GdIr3 (R-3m)

GdIr3 was derived from LaIr3 (R-3m) by replacing La by Gd.

Method
PBEsol: plane-wave DFT (VASP), gave the structure
PET-OMat-S: machine-learned potential, relaxed for itself
SCAN: meta-GGA DFT (VASP), relaxed for itself

Computing times, on virtual CPUs of a shared AMD EPYC server
Method | k-points | One run
PBEsol (VASP) | 7×7×7 | 14 min on 16 CPUs
SCAN (VASP) | 7×7×7 | 35 min on 16 CPUs
PET-OMat-S | n/a | under 1 s on 1 CPU
One run is the wall time to compute the 12-atom cell from scratch, at fixed geometry with those k-points, plus any analysis of its bands, orbitals and charges, which differs between methods.

PBEsol: Without U the 4f levels lie too near the Fermi level. SCAN: Without U the 4f levels lie too near the Fermi level. The density of states is a broadened average over interpolated bands, and can be 20% or more from the value at the Fermi level itself. The spins were started parallel, and another order may lie lower.

Properties
Formation energy (eV/atom): PBEsol gives −0.546, PET-OMat-S gives −0.552
Spin moment per atom (μB): PBEsol gives 1.73, SCAN gives 1.75
Volume per atom (Å³): PBEsol gives 17.40, PET-OMat-S gives 17.99, SCAN gives 17.01
Density of states within 0.4 eV of E_F (states/eV per atom): PBEsol gives 0.93, SCAN gives 0.82

It has no band gap in PBEsol, and the states at the Fermi level are mainly Ir d.

Stability
At 0 K, PET-OMat-S finds it unstable against strain.

Structure
The crystal is trigonal (R-3m). Its primitive cell in extended XYZ format, in Å:
12
Lattice="0 0 -5.2653 -4.5599 0 -2.6326 1.52 8.6982 2.6326" pbc="T T T"
Gd 0 3.642 0
Gd -3.04 5.057 -5.265
Gd 0 0 0
Ir -0.006 2.134 -2.633
Ir -2.277 2.134 -1.321
Ir -2.277 2.134 -3.944
Ir -3.034 6.564 -2.633
Ir -0.763 6.564 -3.944
Ir -0.763 6.564 -1.321
Ir 0 8.68 0
Ir -3.04 0.018 -5.265
Ir -1.52 4.349 -2.633